Relaxed structures: BaPbZr2O6

In BaPbZr2O6, one O atom in 24 (site 2 of 4) was replaced by N, F or Cl. All runs used one cell of 40 atoms, in which the atoms and the lattice relaxed.

N substituting for O (site 2 of 4) in BaPbZr2O6 (Cm), 1 in 24, spin-polarized, relaxed in r2SCAN:
40
Lattice="-5.9481 -5.8991 -0.0123 5.9481 -5.8991 0.0123 -0.0167 5.8991 8.4036" pbc="T T T"
Ba -5.931 -5.899 -0.009
O 1.53 -7.373 1.877
O -4.345 -4.366 1.869
O 1.53 -4.425 1.877
O 1.603 -1.533 1.881
Zr -2.974 -5.899 1.983
Zr 0.02 -8.856 2.1
Zr 2.937 -5.899 2.115
Zr 0.02 -2.942 2.1
O 4.561 -4.462 2.187
O -1.387 -1.437 2.175
O -1.399 -7.32 2.336
O -1.399 -4.478 2.336
Pb -0.225 -5.899 4.163
Pb -3.165 -3.303 4.174
O -5.571 -3.023 4.166
O 0.378 -2.876 4.178
Pb 2.783 -2.596 4.186
O -2.905 0 4.173
Pb -0.471 0 4.184
N 2.743 0 4.183
O -1.409 -4.475 6.019
O 4.539 -1.424 6.031
O -1.391 -1.434 6.17
Zr -3.022 0 6.242
O -1.391 1.434 6.17
Zr 0.012 -2.944 6.255
Zr 0.012 2.944 6.255
Zr 2.969 0 6.37
O 1.523 -4.423 6.489
O -4.425 -1.476 6.476
O 1.595 -1.533 6.476
O 1.595 1.533 6.476
Ba -2.97 -2.951 8.373
O -0.195 -2.947 8.379
O -2.703 0 8.353
Ba 0.003 0 8.351
O 3.24 0 8.407
O -0.195 2.947 8.379
Ba -2.97 2.951 8.373

N substituting for O (site 2 of 4) in BaPbZr2O6 (Cm), 1 in 24, spin-polarized, relaxed in PBEsol:
40
Lattice="-5.906 -5.8674 -0.012 5.906 -5.8674 0.012 -0.0168 5.8674 8.3401" pbc="T T T"
Ba -5.885 -5.867 -0.003
O 1.513 -7.334 1.816
O 1.513 -4.401 1.816
O -4.326 -4.345 1.805
O 1.58 -1.523 1.817
Zr -2.959 -5.867 1.982
Zr 0.032 -8.807 2.085
Zr 2.918 -5.867 2.099
Zr 0.032 -2.928 2.085
O 4.531 -4.444 2.208
O -1.375 -1.424 2.196
O -1.405 -7.289 2.36
O -1.405 -4.446 2.36
Pb -0.197 -5.867 4.147
Pb -3.072 -3.284 4.139
O -5.505 -3.012 4.135
O 0.401 -2.856 4.147
Pb -0.417 0 4.144
O 2.949 -5.867 4.152
Pb 2.834 -2.583 4.151
N 2.629 0 4.151
O -1.412 -4.446 5.926
O 4.494 -1.421 5.938
O -1.383 -1.424 6.09
O -1.383 1.424 6.09
Zr 0.023 -2.927 6.207
Zr -2.996 0 6.193
Zr 0.023 2.927 6.207
Zr 2.938 0 6.31
O 1.503 -4.401 6.482
O -4.403 -1.466 6.47
O 1.57 -1.523 6.482
O 1.57 1.523 6.482
Ba -2.949 -2.934 8.31
O -0.247 -2.934 8.316
O -2.641 0 8.293
Ba 0.005 0 8.283
O 3.266 0 8.34
Ba -2.949 2.934 8.31
O -0.247 2.934 8.316

N substituting for O (site 2 of 4) in BaPbZr2O6 (Cm), 1 in 24, spin-polarized, relaxed in r2SCAN+rVV10:
40
Lattice="-5.927 -5.8802 -0.0123 5.927 -5.8802 0.0123 -0.0165 5.8802 8.3731" pbc="T T T"
Ba -5.905 -5.88 -0.01
O -4.337 -4.355 1.844
O 1.518 -7.349 1.86
O 1.518 -4.411 1.86
O 1.59 -1.525 1.856
Zr -2.965 -5.88 1.982
Zr 0.025 -8.828 2.094
Zr 2.929 -5.88 2.109
Zr 0.025 -2.932 2.094
O 4.539 -4.447 2.198
O -1.388 -1.433 2.186
O -1.402 -7.3 2.351
O -1.402 -4.461 2.351
Pb -0.192 -5.88 4.15
Pb -3.116 -3.275 4.158
O -5.537 -3.016 4.151
O 0.39 -2.864 4.163
Pb 2.811 -2.605 4.17
O -2.924 0 4.157
Pb -0.444 0 4.167
N 2.692 0 4.168
O -1.411 -4.458 5.972
O 4.516 -1.422 5.984
O -1.393 -1.431 6.13
O -1.393 1.431 6.13
Zr 0.016 -2.934 6.23
Zr -3.007 0 6.218
Zr 0.016 2.934 6.23
Zr 2.956 0 6.341
O 1.511 -4.41 6.475
O -4.416 -1.47 6.463
O 1.58 -1.525 6.473
O 1.58 1.525 6.473
Ba -2.957 -2.942 8.343
O -0.214 -2.939 8.349
O -2.679 0 8.323
Ba 0.008 0 8.32
Ba -2.957 2.942 8.343
O -0.214 2.939 8.349
O 3.244 0 8.377

F substituting for O (site 2 of 4) in BaPbZr2O6 (Cm), 1 in 24, relaxed in r2SCAN:
40
Lattice="-5.9604 -5.9243 -0.0166 5.9604 -5.9243 0.0166 -0.0108 5.9243 8.4205" pbc="T T T"
O -1.464 -7.409 1.877
O -1.464 -4.439 1.877
Zr -2.933 -5.924 1.972
O -1.355 -1.401 2.036
Zr -0.023 -8.85 2.078
O 1.61 -7.479 2.116
Zr 2.984 -5.924 2.127
O 4.606 -4.524 2.053
O 1.61 -4.37 2.116
Zr -0.023 -2.999 2.078
O -4.425 -4.464 2.21
O 1.535 -1.46 2.227
Pb -0.133 0 3.735
Pb -3.443 -2.893 4.14
F -2.824 -5.924 4.173
O -5.818 -2.975 4.171
Pb 2.517 -3.031 4.157
O 0.142 -2.949 4.188
O -2.758 0 4.176
Pb 0.029 -5.924 4.702
O 1.511 -4.48 6.133
O -4.449 -1.444 6.116
Zr -2.882 0 6.243
O -1.361 -4.53 6.302
Zr -0.015 -2.916 6.297
O 1.609 -1.541 6.288
O 4.599 -1.395 6.318
O 1.609 1.541 6.288
Zr -0.015 2.916 6.297
Zr 2.981 0 6.386
O -1.459 -1.491 6.508
O -1.459 1.491 6.508
Ba -2.996 -2.959 8.389
O 0.165 -3.035 8.397
Ba 2.964 -2.965 8.406
Ba -5.939 0 8.385
O -3.152 0 8.38
Ba 0.032 0 8.413
O 2.961 0 8.41
O 0.165 3.035 8.397

F substituting for O (site 2 of 4) in BaPbZr2O6 (Cm), 1 in 24, relaxed in PBEsol:
40
Lattice="-5.9324 -5.8895 -0.0179 5.9324 -5.8895 0.0179 -0.0087 5.8895 8.3657" pbc="T T T"
Ba 0.052 -5.89 0.001
O -1.461 -7.364 1.822
O -1.461 -4.415 1.822
Zr -2.921 -5.89 1.953
O 4.574 -4.492 2.003
O -1.358 -1.398 1.985
Zr -0.024 -8.798 2.063
O 1.594 -7.431 2.115
Zr 2.976 -5.89 2.115
O 1.594 -4.348 2.115
Zr -0.024 -2.981 2.063
O -4.41 -4.44 2.223
O 1.522 -1.45 2.241
Pb -0.104 0 3.713
F -2.759 -5.89 4.139
Pb 2.507 -3.02 4.142
O -5.833 -2.949 4.143
Pb -3.426 -2.87 4.124
O 0.1 -2.94 4.161
O -2.722 0 4.153
Pb 0.052 -5.89 4.654
O 1.512 -4.449 6.078
O -4.42 -1.44 6.06
O 1.606 -1.536 6.216
Zr -2.863 0 6.214
O 1.606 1.536 6.216
O -1.356 -4.5 6.293
Zr -0.015 -2.901 6.261
O 4.577 -1.39 6.311
Zr 2.974 0 6.338
Zr -0.015 2.901 6.261
O -1.449 -1.48 6.509
O -1.449 1.48 6.509
O 0.212 -3.027 8.343
Ba -5.92 0 8.326
O -3.188 0 8.323
O 0.212 3.027 8.343
Ba 2.949 -2.939 8.355
O 2.913 0 8.353
Ba 2.949 2.939 8.355

F substituting for O (site 2 of 4) in BaPbZr2O6 (Cm), 1 in 24, relaxed in r2SCAN+rVV10:
40
Lattice="-5.9403 -5.9067 -0.0166 5.9403 -5.9067 0.0166 -0.0107 5.9067 8.3913" pbc="T T T"
O -1.462 -7.387 1.868
O -1.462 -4.427 1.868
Zr -2.926 -5.907 1.968
O 4.585 -4.509 2.043
O -1.355 -1.398 2.026
Zr -0.022 -8.824 2.074
O 1.6 -7.456 2.105
Zr 2.974 -5.907 2.122
O 1.6 -4.358 2.105
Zr -0.022 -2.989 2.074
O -4.416 -4.452 2.207
O 1.525 -1.455 2.223
Pb -0.115 0 3.739
Pb -3.41 -2.882 4.136
F -2.813 -5.907 4.157
O -5.803 -2.959 4.157
Pb 2.531 -3.024 4.153
O 0.138 -2.948 4.173
O -2.749 0 4.164
Pb 0.035 -5.907 4.655
O 1.506 -4.465 6.113
O -4.435 -1.441 6.096
Zr -2.876 0 6.226
O -1.361 -4.514 6.278
Zr -0.016 -2.911 6.274
O 1.603 -1.538 6.256
O 4.58 -1.392 6.294
O 1.603 1.538 6.256
Zr -0.016 2.911 6.274
Zr 2.972 0 6.358
O -1.456 -1.487 6.493
O -1.456 1.487 6.493
Ba -2.985 -2.952 8.362
O 0.168 -3.028 8.368
Ba 2.955 -2.954 8.379
Ba -5.921 0 8.355
O -3.151 0 8.351
Ba 0.037 0 8.386
O 2.946 0 8.379
O 0.168 3.028 8.368

Cl substituting for O (site 2 of 4) in BaPbZr2O6 (Cm), 1 in 24, relaxed in r2SCAN:
40
Lattice="-5.9461 -5.9158 -0.0506 5.9461 -5.9158 0.0506 0.0382 5.9158 8.6794" pbc="T T T"
Ba -5.924 -5.916 -0.024
O 3.002 -5.916 0.15
O -1.455 -7.403 1.826
Zr -2.945 -5.916 1.788
O -1.455 -4.429 1.826
O -4.433 -4.459 2.012
Zr -0.012 -8.845 2.118
Zr -0.012 -2.987 2.118
O 1.513 -1.457 2.062
O -1.351 -1.396 2.149
O 1.619 -7.484 2.239
Zr 2.968 -5.916 2.243
O 4.595 -4.519 2.199
O 1.619 -4.347 2.239
Pb -0.149 0 3.8
Pb -3.428 -2.761 4.222
Cl -2.922 -5.916 4.284
Pb 2.518 -3.155 4.273
O -5.743 -3.04 4.266
O 0.203 -2.876 4.317
O -2.732 0 4.282
Pb 0.032 -5.916 4.974
O -4.37 -1.46 6.224
O 1.576 -4.456 6.275
Zr -2.806 0 6.374
Zr 0.059 -2.89 6.52
Zr 0.059 2.89 6.52
O -1.272 -4.532 6.594
O -1.397 -1.485 6.646
O 4.674 -1.384 6.644
O -1.397 1.485 6.646
O 1.656 -1.533 6.713
O 1.656 1.533 6.713
Zr 3.03 0 6.825
O -3.072 0 8.471
Ba -2.928 -2.947 8.635
Ba 0.068 0 8.643
Ba -2.928 2.947 8.635
O 0.156 -3.014 8.658
O 0.156 3.014 8.658

Cl substituting for O (site 2 of 4) in BaPbZr2O6 (Cm), 1 in 24, relaxed in PBEsol:
40
Lattice="-5.9168 -5.8805 -0.057 5.9168 -5.8805 0.057 0.048 5.8805 8.6222" pbc="T T T"
Ba 0.009 0 0.021
O 2.965 -5.88 0.154
O -1.459 -7.359 1.775
Zr -2.935 -5.88 1.76
O -1.459 -4.402 1.775
O -4.423 -4.44 2.039
Zr -0.019 -8.784 2.105
Zr -0.019 -2.977 2.105
O -1.353 -1.395 2.108
O 1.494 -1.44 2.096
O 1.602 -7.437 2.229
Zr 2.96 -5.88 2.239
O 4.564 -4.485 2.165
O 1.602 -4.324 2.229
Pb -0.07 0 3.734
Cl -2.839 -5.88 4.246
Pb 2.514 -3.123 4.242
O -5.745 -3.011 4.235
Pb -3.403 -2.758 4.185
O 0.172 -2.87 4.292
O -2.711 0 4.255
Pb 0.071 -5.88 4.928
O 1.583 -4.422 6.235
O -4.333 -1.458 6.178
Zr -2.775 0 6.328
Zr 0.069 -2.877 6.477
Zr 0.069 2.877 6.477
O -1.262 -4.497 6.578
O 1.658 -1.523 6.648
O 4.654 -1.383 6.635
O 1.658 1.523 6.648
O -1.382 -1.473 6.656
O -1.382 1.473 6.656
Zr 3.031 0 6.781
O -3.112 0 8.409
O 0.207 -3.008 8.604
Ba -2.913 -2.935 8.566
Ba 3.004 -2.946 8.623
Ba 0.087 0 8.575
O 0.207 3.008 8.604

Cl substituting for O (site 2 of 4) in BaPbZr2O6 (Cm), 1 in 24, relaxed in r2SCAN+rVV10:
40
Lattice="-5.9268 -5.8989 -0.0545 5.9268 -5.8989 0.0545 0.0442 5.8989 8.6474" pbc="T T T"
Ba -5.905 -5.899 -0.038
O 2.989 -5.899 0.151
O -1.458 -7.382 1.816
Zr -2.938 -5.899 1.778
O -1.458 -4.416 1.816
O -4.429 -4.452 2.022
Zr -0.014 -8.816 2.116
Zr -0.014 -2.982 2.116
O -1.352 -1.394 2.142
O 1.498 -1.447 2.077
O 1.611 -7.464 2.228
Zr 2.96 -5.899 2.24
O 4.575 -4.504 2.197
O 1.611 -4.334 2.228
Pb -0.11 0 3.777
O -5.727 -3.02 4.247
Pb -3.394 -2.757 4.205
Cl -2.889 -5.899 4.263
Pb 2.533 -3.142 4.259
O 0.2 -2.879 4.301
O -2.734 0 4.266
Pb 0.054 -5.899 4.932
O -4.355 -1.455 6.204
O 1.572 -4.444 6.258
Zr -2.79 0 6.346
Zr 0.064 -2.885 6.491
Zr 0.064 2.885 6.491
O -1.269 -4.515 6.57
O -1.392 -1.482 6.634
O 4.658 -1.384 6.624
O -1.392 1.482 6.634
O 1.654 -1.528 6.676
O 1.654 1.528 6.676
Zr 3.03 0 6.797
O -3.074 0 8.438
O 0.169 -3.009 8.627
Ba -2.912 -2.941 8.597
Ba 0.079 0 8.611
Ba -2.912 2.941 8.597
O 0.169 3.009 8.627
